Computed properties of YNiCuCd (R3m)

This crystal was modelled from YNiCuZn (R3m) by replacing Zn by Cd.

VASP relaxed the cell in r2SCAN, with PBE PAW potentials (Ni, Cu, Y_sv, Cd), a 500 eV cutoff, Gaussian smearing of 0.1 eV. A copy was also relaxed with PBEsol (VASP).

Computing times, on virtual CPUs of a shared Intel Xeon server
Method | k-points | One run
r2SCAN (VASP) | 12×12×12 | not given
r2SCAN (GPAW) | 12×12×12 | 4.7 min on 8 CPUs
PBEsol (VASP) | 12×12×12 | not given
TASK (VASP) | 12×12×12 | not given
PBEsol+DMFT (w2dynamics) | 12×12×12 | not given
One run is the wall time to compute the 4-atom cell from scratch, at fixed geometry with those k-points, plus any analysis of its bands, orbitals and charges, which differs between methods. DMFT's k-points and times are for primitive cells, which can have fewer atoms, and one run covers its bands and all the iterations of its loop.

The properties listed below are for a state with no moment on Ni. The density of states is a broadened average over interpolated bands, and can be 20% or more from the value at the Fermi level itself. The k-mesh alone can make changes of about 3% in the density of states, so its trend here is hardly resolved.

{"space_group": "R3m (No. 160, hexagonal axes)", "abc_angstrom": [4.447, 4.447, 12.74], "angles": [90, 90, 120], "sites": [["Ni", "3a", 0, 0, 0.2141], ["Cu", "3a", 0, 0, 0.7852], ["Cd", "3a", 0, 0, 0.5065], ["Y", "3a", 0, 0, 0.0015]]}

Property | r2SCAN | PBEsol
Formation energy (eV/atom) | −0.199 | −0.208
Volume per atom (Å³) | 18.18 | 17.47
Density of states within 0.4 eV of E_F (states/eV per atom) | 0.57 | 0.61

It has no band gap in r2SCAN. RPA@r2SCAN in the program VASP has no result, as it didn't converge within the allowed steps. The machine-learned potential SevenNet-0 has no result, as it relaxes the crystal to another structure. Dynamical mean-field theory (PBEsol+DMFT in w2dynamics; U = 8.5 eV and J = 0.93 eV on Ni d) describes the paramagnet at 600 K. Such results depend on U and J. The paramagnet is a Fermi liquid. It has a mass enhancement of 1.1 and no large unscreened d moment.